Computed properties of MgY3Ir2RhZn2 (Amm2)

The starting structure is a calculated one from the Open Quantum Materials Database.

How was it computed?
We optimised the atoms and lattice with plane-wave r2SCAN in our DFT code, keeping the symmetry. For comparison we relaxed it with PBEsol (our DFT code) and the machine-learned potential PET-MAD-S 1.6.

Computing times, on virtual CPUs of a shared AMD EPYC server
Method | k-points | One run
r2SCAN (our DFT code) | 8×5×5 | 74 s on 1 CPU
r2SCAN (VASP) | 8×5×5 | not given
PBEsol (our DFT code) | 8×5×5 | 58 s on 1 CPU
r2SCAN+SOC (our DFT code) | 8×5×5 | 96 s on 2 CPUs
HSE06 (our DFT code) | 8×5×5 | 70 s on 6 CPUs
PET-MAD-S 1.6 | n/a | under 1 s on 1 CPU
PBEsol+DMFT (w2dynamics) | 8×6×6 | not given
One run is the wall time to compute the 9-atom cell from scratch, at fixed geometry with those k-points, plus any analysis of its bands, orbitals and charges, which differs between methods. DMFT's k-points and times are for primitive cells, which can have fewer atoms, and one run covers its bands and all the iterations of its loop.

The density of states is a broadened average over interpolated bands, and can be 20% or more from the value at the Fermi level itself.

What does the calculation predict?
Property | Method and value
Formation energy (eV/atom) | r2SCAN gives −0.740, PBEsol gives −0.651, PET-MAD-S 1.6 gives −0.759
Volume per atom (Å³) | r2SCAN gives 19.33, PBEsol gives 18.87, PET-MAD-S 1.6 gives 19.32
Bulk modulus (GPa) | PBEsol gives 112, PET-MAD-S 1.6 gives 100
Density of states at E_F (states/eV per atom) | r2SCAN gives 0.49, PBEsol gives 0.52
Shear modulus (GPa) | PBEsol gives 39, PET-MAD-S 1.6 gives 37
Debye temperature from elasticity (K) | PBEsol gives 263, PET-MAD-S 1.6 gives 257
Highest phonon at Γ (cm⁻¹) | PBEsol gives 282, PET-MAD-S 1.6 gives 281

It has no band gap in r2SCAN. It has none in HSE06 either. Dynamical mean-field theory (PBEsol+DMFT in w2dynamics; U = 4.5 eV and J = 0.67 eV on Rh d) describes the paramagnet at 600 K. Such results depend on U and J. The paramagnet is a Fermi liquid. It has a mass enhancement of 1.0 and no large unscreened d moment.

What is known of its stability?
At 0 K, PBEsol finds no imaginary vibration at the zone centre.

Where are the atoms?
The crystal is orthorhombic (Amm2). Its primitive cell in POSCAR format:
MgY3Ir2RhZn2
1.0
3.9325 0 0
0 -6.2052 -3.5639
0 6.2052 -3.5639
Mg Zn Y Rh Ir
1 2 3 1 2
Direct
0.5 0.3617 0.3617
0.5 0.5941 0.8433
0.5 0.8433 0.5941
0 0.9986 0.9986
0 0.1851 0.6058
0 0.6058 0.1851
0 0.6115 0.6115
0.5 0.9351 0.2673
0.5 0.2673 0.9351